Magnetic moments of La2CoVO6 (P21/c)

The starting structure is that of La2CoMnO6 (P21/c), with Mn replaced by V.

VASP relaxed the atoms and the lattice in PBE+U, with PBE PAW potentials (O, V_pv, Co, La), a 520 eV cutoff, Gaussian smearing of 0.05 eV, U = 3.25 eV on V d, U = 3.32 eV on Co d and 5×4×3 k-points along the computed cell's own vectors. r2SCAN was run once at that geometry, with no U, from the same starting spins. The spins are collinear and spin–orbit coupling is left out, so no moment has an orbital part. An atom's moment is the part within a sphere round it, so the atoms' moments needn't add up to the cell's. In a test, such moments on V to Ni lay typically 0.2 to 0.4 μB from measured ordered moments. In a test, a search of spin orders like the one below ended with antiparallel spins for three in four known antiferromagnets, and with parallel ones for seven in eight ferromagnets.

Computing times, on virtual CPUs of a shared Intel Xeon server
Method | k-points | Work | Runs | Total CPU time
PBE+U (VASP) | 5×4×3 | 1 cell of 20 atoms, relaxed | 13 | 29 h
r2SCAN (VASP) | 5×4×3 | 1 cell of 20 atoms, fixed geometry | 1 | 2.4 h
A total includes any relaxation, mostly from another method's geometry, and further runs for band edges, spin states, other properties or references, whose cells and meshes can differ.

The PBE+U formation energy is against the pure elements, each relaxed by the same method but with no U on V or Co. It includes the fitted corrections of Wang et al. (2021) that the Materials Project uses: −0.687 eV for each O, −1.700 eV for each V and −1.638 eV for each Co. In a test on known compounds, such values lay typically 0.05 eV per atom from measured enthalpies, and over 0.18 in one case of ten. It doesn't show whether the crystal is stable against other compounds.

Net spin moment of the 20-atom cell: PBE+U gives 8.00 μB, r2SCAN gives 8.00 μB
Formation energy: PBE+U gives −3.027 eV/atom
Volume: PBE+U gives 12.46 Å³ per atom

In PBE+U the state given has parallel spins, and a gap at the computed k-points. Its spins started with sizes of 3 μB on V and 4 μB on Co. The crystal was first relaxed from a start with parallel spins, and two other patterns of signs were then tried at that geometry. The first state is the one given. The nearest other had antiparallel spins that don't cancel, with a net moment of 4.00 μB for this cell, and lay 49 meV per atom of Co or V above it. An order that wasn't tried may lie lower. The relaxation kept the symmetry of the atoms and their starting spins. Any distortions of under 0.02 Å were then averaged out.

The crystal is monoclinic, P21/c (No. 14), with a = 5.562 Å, b = 5.630 Å, c = 9.686 Å, β = 124.7°. These and the sites are of the conventional cell, and the computed one has 20 atoms.

Element | Site | Position | Spin moment in PBE+U (μB) | Spin moment in r2SCAN (μB)
O | 4e | 0.1604, 0.4775, 0.2444 | 0.04 | 0.05
O | 4e | 0.3323, 0.2966, 0.0448 | 0.04 | 0.06
O | 4e | 0.2360, 0.7750, 0.0441 | 0.00 | 0.01
V | 2c | 0, 0, 1/2 | 1.07 | 1.03
Co | 2b | 1/2, 0, 0 | 2.69 | 2.64
La | 4e | 0.2617, 0.0459, 0.2529 | 0.00 | 0.00